Relaxed structures: In2Ga2S3Se

One point defect at a time was put into In2Ga2S3Se: S vacancy (site 2 of 3); Se vacancy; In vacancy (site 2 of 2). The perfect cell has 32 atoms. Its lattice was held, and the atoms relaxed.

In2Ga2S3Se (R3m), relaxed in rVV10:
{"group": "R3m", "cell": {"a": 3.856, "c": 47.99}, "sites": [["Ga", "3a", 0, 0, 0.4725], ["Ga", "3a", 0, 0, 0.524], ["In", "3a", 0, 0, 0.0304], ["In", "3a", 0, 0, 0.9714], ["S", "3a", 0, 0, 0.1186], ["S", "3a", 0, 0, 0.3894], ["S", "3a", 0, 0, 0.6122], ["Se", "3a", 0, 0, 0.8816]]}

In2Ga2S3Se (R3m), relaxed in r2SCAN+D4:
{"group": "R3m", "cell": {"a": 3.778, "c": 48.347}, "sites": [["Ga", "3a", 0, 0, 0.4732], ["Ga", "3a", 0, 0, 0.5234], ["In", "3a", 0, 0, 0.0297], ["In", "3a", 0, 0, 0.972], ["S", "3a", 0, 0, 0.1198], ["S", "3a", 0, 0, 0.3883], ["S", "3a", 0, 0, 0.6133], ["Se", "3a", 0, 0, 0.8803]]}

A neutral S vacancy (site 2 of 3) in In2Ga2S3Se (R3m), 32-atom cell, relaxed in r2SCAN+D3(BJ):
{"group": "R3m", "cell": {"a": 7.548, "c": 48.145}, "sites": [["Ga", "3a", 0, 0, 0.477], ["Ga", "3a", 0, 0, 0.5274], ["Ga", "9b", 0.0002, 0.5001, 0.5278], ["Ga", "9b", 0.167, 0.334, 0.8107], ["In", "3a", 0, 0, 0.0283], ["In", "3a", 0, 0, 0.9704], ["In", "9b", 0.1703, 0.3406, 0.36], ["In", "9b", 0.184, 0.368, 0.3013], ["S", "3a", 0, 0, 0.3839], ["S", "3a", 0, 0, 0.8812], ["S", "9b", 0.0009, 0.5004, 0.3868], ["S", "9b", 0.1671, 0.3343, 0.9452], ["S", "9b", 0.1675, 0.335, 0.2148], ["Se", "3a", 0, 0, 0.1202], ["Se", "9b", 0.1669, 0.3338, 0.4536]]}

A neutral S vacancy (site 2 of 3) in In2Ga2S3Se (R3m), 32-atom cell, relaxed in rVV10:
{"group": "R3m", "cell": {"a": 7.711, "c": 47.99}, "sites": [["Ga", "3a", 0, 0, 0.4721], ["Ga", "3a", 0, 0, 0.5236], ["Ga", "9b", 0.0008, 0.5004, 0.5232], ["Ga", "9b", 0.1668, 0.3336, 0.8049], ["In", "3a", 0, 0, 0.0303], ["In", "3a", 0, 0, 0.9713], ["In", "9b", 0.007, 0.5035, 0.9726], ["In", "9b", 0.0341, 0.517, 0.0327], ["S", "3a", 0, 0, 0.1179], ["S", "3a", 0, 0, 0.615], ["S", "9b", 0.0009, 0.5004, 0.389], ["S", "9b", 0.002, 0.501, 0.1176], ["S", "9b", 0.1667, 0.3335, 0.9455], ["Se", "3a", 0, 0, 0.881], ["Se", "9b", 0.0006, 0.5003, 0.881]]}

A neutral S vacancy (site 2 of 3) in In2Ga2S3Se (R3m), 32-atom cell, relaxed in r2SCAN+D4:
{"group": "R3m", "cell": {"a": 7.555, "c": 48.347}, "sites": [["Ga", "3a", 0, 0, 0.4727], ["Ga", "3a", 0, 0, 0.5228], ["Ga", "9b", 0.0006, 0.5003, 0.5225], ["Ga", "9b", 0.1668, 0.3335, 0.8056], ["In", "3a", 0, 0, 0.0295], ["In", "3a", 0, 0, 0.9718], ["In", "9b", 0.0074, 0.5037, 0.9734], ["In", "9b", 0.0343, 0.5172, 0.0319], ["S", "3a", 0, 0, 0.1189], ["S", "3a", 0, 0, 0.6164], ["S", "9b", 0.0009, 0.5005, 0.3879], ["S", "9b", 0.0016, 0.5008, 0.1188], ["S", "9b", 0.1671, 0.3341, 0.9467], ["Se", "3a", 0, 0, 0.8795], ["Se", "9b", 0.0005, 0.5002, 0.8795]]}

A neutral Se vacancy in In2Ga2S3Se (R3m), 32-atom cell, relaxed in r2SCAN+D3(BJ):
31
Lattice="-7.5479 0 0 3.774 -6.5367 0 3.774 -2.1789 16.0484" pbc="T T T"
In -0.014 -6.541 1.372
In 3.76 -6.541 1.397
In -1.903 -3.268 1.391
In 1.874 -3.268 1.391
S -3.788 -4.36 2.617
S -0.014 -4.368 2.613
S -5.667 -1.087 2.621
S -1.91 -1.087 2.621
Se -1.935 -3.272 5.737
Se 1.912 -3.273 5.737
Se 3.763 -6.618 5.861
Ga -5.286 -1.005 6.803
Ga -2.282 -1.005 6.805
Ga -3.785 -4.442 6.892
Ga -0.011 -4.024 6.981
Ga 1.813 -7.643 9.254
Ga 5.712 -7.643 9.253
Ga 3.763 -4.338 9.315
Ga -0.012 -4.404 9.387
S -0.012 -2.162 10.177
S -1.896 -5.467 10.281
S 1.873 -5.467 10.281
S -3.785 -2.212 10.351
S 1.87 -7.629 13.424
S 5.65 -7.629 13.424
S -0.014 -4.364 13.42
S 3.76 -4.364 13.427
In -0.014 -2.183 14.637
In -1.901 -5.451 14.65
In 1.873 -5.451 14.65
In -3.788 -2.185 14.652

A neutral Se vacancy in In2Ga2S3Se (R3m), 32-atom cell, relaxed in r2SCAN+D4:
31
Lattice="-7.5554 0 0 3.7777 -6.5432 0 3.7777 -2.1811 16.1157" pbc="T T T"
In -0.014 -6.548 1.373
In 3.764 -6.547 1.397
In -1.905 -3.272 1.392
In 1.877 -3.272 1.392
S -3.792 -4.364 2.617
S -0.014 -4.372 2.612
S -5.673 -1.089 2.62
S -1.911 -1.089 2.62
Se -1.937 -3.275 5.772
Se 1.913 -3.276 5.772
Se 3.766 -6.625 5.898
Ga -5.293 -1.008 6.839
Ga -2.284 -1.008 6.841
Ga -3.789 -4.446 6.926
Ga -0.012 -4.024 7.016
Ga 1.815 -7.651 9.291
Ga 5.717 -7.651 9.29
Ga -0.012 -4.407 9.422
Ga 3.766 -4.342 9.351
S -0.012 -2.164 10.213
S -1.898 -5.471 10.314
S 1.875 -5.471 10.314
S -3.789 -2.215 10.387
S 1.872 -7.636 13.491
S 5.656 -7.636 13.491
S -0.014 -4.368 13.487
S 3.764 -4.368 13.493
In -1.902 -5.456 14.715
In 1.875 -5.456 14.715
In -3.791 -2.187 14.717
In -0.014 -2.185 14.702

A neutral In vacancy (site 2 of 2) in In2Ga2S3Se (R3m), 32-atom cell, spin-polarized, relaxed in r2SCAN+D3(BJ):
31
Lattice="-7.5479 0 0 3.774 -6.5367 0 3.774 -2.1789 16.0484" pbc="T T T"
In -0.117 -6.474 1.181
In 1.391 -2.987 1.173
In 3.543 -6.323 1.321
In -2.191 -3.182 1.321
S -4.249 -4.088 2.391
S -0.257 -4.307 2.477
S -2.049 -1 2.549
S -5.837 -0.899 2.477
Se -0.021 -6.529 5.739
Se 3.758 -6.53 5.723
Se -1.905 -3.264 5.723
Se 1.857 -3.256 5.744
Ga -3.794 -4.351 6.855
Ga -0.025 -4.353 6.883
Ga -5.681 -1.077 6.883
Ga -1.903 -1.085 6.859
Ga 1.894 -7.635 9.293
Ga 5.655 -7.621 9.321
Ga -0.011 -4.361 9.321
Ga 3.778 -4.364 9.285
S 1.893 -5.455 10.251
S -1.9 -5.444 10.29
S -3.768 -2.187 10.251
S -0.003 -2.182 10.276
S 5.952 -7.838 13.317
S 0.325 -4.511 13.317
S 2.085 -7.745 13.392
In 0.27 -2.339 14.454
In 2.033 -5.586 14.658
In -3.585 -2.243 14.658
S 4.538 -4.803 14.798

A neutral In vacancy (site 2 of 2) in In2Ga2S3Se (R3m), 32-atom cell, spin-polarized, relaxed in rVV10:
31
Lattice="-7.7111 0 0 3.8556 -6.678 0 3.8556 -2.226 15.9968" pbc="T T T"
In -0.133 -6.606 1.167
In 1.422 -3.052 1.16
In 3.611 -6.462 1.336
In -2.241 -3.242 1.336
S -4.346 -4.173 2.412
S -0.259 -4.392 2.494
S -5.969 -0.925 2.494
S -2.113 -1.01 2.576
Se -0.004 -6.68 5.669
Se 3.855 -6.683 5.66
Se -1.927 -3.343 5.66
Se 1.914 -3.336 5.671
Ga -3.861 -4.454 6.814
Ga -0.005 -4.458 6.843
Ga -5.785 -1.112 6.843
Ga -1.93 -1.116 6.823
Ga 1.948 -7.807 9.306
Ga 5.794 -7.796 9.332
Ga 0.006 -4.465 9.332
Ga 3.874 -4.467 9.297
S -1.926 -5.571 10.315
S 1.948 -5.58 10.284
S -3.836 -2.243 10.284
S 0.012 -2.238 10.299
S 2.106 -7.898 13.309
S 6.059 -7.921 13.274
S 0.246 -4.632 13.274
In 0.267 -2.385 14.326
In 2.058 -5.68 14.568
In -3.694 -2.288 14.568
S 4.621 -4.898 14.678

A neutral In vacancy (site 2 of 2) in In2Ga2S3Se (R3m), 32-atom cell, spin-polarized, relaxed in r2SCAN+D4:
31
Lattice="-7.5554 0 0 3.7777 -6.5432 0 3.7777 -2.1811 16.1157" pbc="T T T"
In -0.118 -6.479 1.181
In 1.391 -2.988 1.179
In 3.545 -6.33 1.321
In -2.194 -3.183 1.321
S -4.254 -4.092 2.388
S -0.26 -4.311 2.477
S -2.052 -1 2.548
S -5.845 -0.898 2.477
Se -0.021 -6.536 5.775
Se 3.762 -6.537 5.759
Se -1.906 -3.268 5.759
Se 1.861 -3.26 5.778
Ga -3.797 -4.356 6.891
Ga -0.023 -4.357 6.917
Ga -5.686 -1.08 6.917
Ga -1.904 -1.086 6.895
Ga 1.895 -7.642 9.328
Ga 3.781 -4.369 9.32
Ga 5.66 -7.629 9.355
Ga -0.011 -4.365 9.355
S 1.895 -5.46 10.285
S -1.902 -5.45 10.322
S -3.772 -2.189 10.285
S -0.003 -2.184 10.311
S 5.958 -7.853 13.378
S 0.332 -4.512 13.378
S 2.087 -7.752 13.458
In 0.269 -2.341 14.52
In 2.035 -5.592 14.724
In -3.588 -2.245 14.724
S 4.542 -4.808 14.869
